Crystal record: Eu3Sn2Se2Te3 (C2/m)

Eu3Sn2Se2Te3 was derived from Pb3Sn2Se2Te3 (C2/m; itself made from PbTe by substitution) by replacing Pb by Cd, then replacing Cd by Eu.

We optimised the atoms and lattice with plane-wave PBEsol in our DFT code, keeping the symmetry. We then ran the hybrid HSE06 (our DFT code) on the result. For comparison we relaxed it with the machine-learned potential MACE-MPA-0.

Computing times, on virtual CPUs of a shared AMD EPYC server
Method | k-points | One run
PBEsol (our DFT code) | 7×7×7 | 3 min on 4 CPUs
r2SCAN (VASP) | 7×7×7 | not given
MS-PBEl (VASP) | 7×7×7 | not given
HSE06 (our DFT code) | 4×4×4 | 3.1 min on 8 CPUs
MACE-MPA-0 | n/a | under 1 s on 1 CPU
One run is the wall time to compute the 10-atom cell from scratch, at fixed geometry with those k-points, plus any analysis of its bands, orbitals and charges, which differs between methods.

Spin-orbit coupling is left out of the properties listed below, though the crystal holds Te. PBEsol: Without U the 4f levels lie too near the Fermi level. HSE06: An open 4f shell can settle in one of several states, which need not be the lowest. Bulk Eu3Sn2Se2Te3 was computed with parallel spins. At its relaxed geometry under PBEsol, the lower of two antiparallel starts ends within 15 meV per magnetic atom, so the true order is left open.

Band gap (eV): PBEsol gives 0.00, HSE06 gives 0.92
Formation energy (eV/atom): PBEsol gives −1.229, MACE-MPA-0 gives −1.241
Spin moment per atom (μB): PBEsol gives 2.10, HSE06 gives 2.10
Volume per atom (Å³): PBEsol gives 30.19, MACE-MPA-0 gives 32.21
Bulk modulus (GPa): PBEsol gives 44, MACE-MPA-0 gives 38

It has no band gap in PBEsol.

At 0 K, PBEsol finds no imaginary vibration at the zone centre.

data_Eu3Sn2Se2Te3
_symmetry_space_group_name_H-M 'C2/m'
_symmetry_Int_Tables_number 12
_cell_length_a 14.554
_cell_length_b 4.373
_cell_length_c 10.922
_cell_angle_alpha 90
_cell_angle_beta 119.69
_cell_angle_gamma 90
loop_
_atom_site_label
_atom_site_fract_x
_atom_site_fract_y
_atom_site_fract_z
Se1 0.4004 0 0.0913
Sn1 0.5967 0 0.3916
Te1 0 0 0.5
Te2 0.2077 0 0.3032
Eu1 0.8064 0 0.1855
Eu2 0 0 0